Relaxed structures: NbWS4

Sheets with different numbers of (100) layers were taken from layered NbWS4, stacked as in the bulk. Indices refer to the conventional cell of the ordered crystal (C2/m). On the hexagonal axes of the simpler crystal in which Nb and W aren't told apart, (100) is of the type {0001}. Each sheet stands free in vacuum, and its atoms and in-plane lattice relaxed.

NbWS4 (C2/m), relaxed in r2SCAN+rVV10 (VASP):
{"group": "C2/m", "cell": {"a": 25.162, "b": 3.261, "c": 5.659, "beta": 102.92}, "sites": [["Nb", "4i", 0.1251, 0.5, 0.9522], ["S", "4i", 0.0612, 0, 0.723], ["S", "4i", 0.0629, 0.5, 0.2349], ["S", "4i", 0.1873, 0.5, 0.3588], ["S", "4i", 0.1889, 0, 0.8499], ["W", "4i", 0.1251, 0, 0.4632]]}

A sheet of NbWS4 (C2/m), 1 layer, relaxed in PBE+D3(BJ) (VASP):
6
Lattice="5.6306 0 0 0 3.2436 0 0 0 16.1574" pbc="T T F"
S 3.728 0 6.505
S 0.969 1.622 6.537
W 1.9 0 8.08
Nb 4.667 1.622 8.08
S 0.968 1.622 9.622
S 3.728 0 9.654

A sheet of NbWS4 (C2/m), 2 layers, relaxed in PBE+D3(BJ) (VASP):
12
Lattice="5.6189 0 0 0 3.237 0 0 0 22.1215" pbc="T T F"
S 3.717 0 6.487
S 0.965 1.619 6.521
W 1.893 0 8.069
Nb 4.655 1.619 8.067
S 3.718 0 9.637
S 0.964 1.619 9.608
S 1.852 0 12.514
S 4.717 1.619 12.484
Nb 3.779 0 14.054
W 0.923 1.619 14.052
S 1.851 0 15.601
S 4.718 1.619 15.635

A sheet of NbWS4 (C2/m), 2 layers, relaxed in r2SCAN+rVV10 (VASP):
12
Lattice="5.663 0 0 0 3.2623 0 0 0 22.1215" pbc="T T F"
S 3.742 0 6.419
S 0.971 1.631 6.457
W 1.91 0 7.987
Nb 4.684 1.631 7.985
S 3.743 0 9.546
S 0.97 1.631 9.512
S 1.868 0 12.61
S 4.758 1.631 12.575
Nb 3.817 0 14.136
W 0.928 1.631 14.134
S 1.867 0 15.664
S 4.759 1.631 15.702
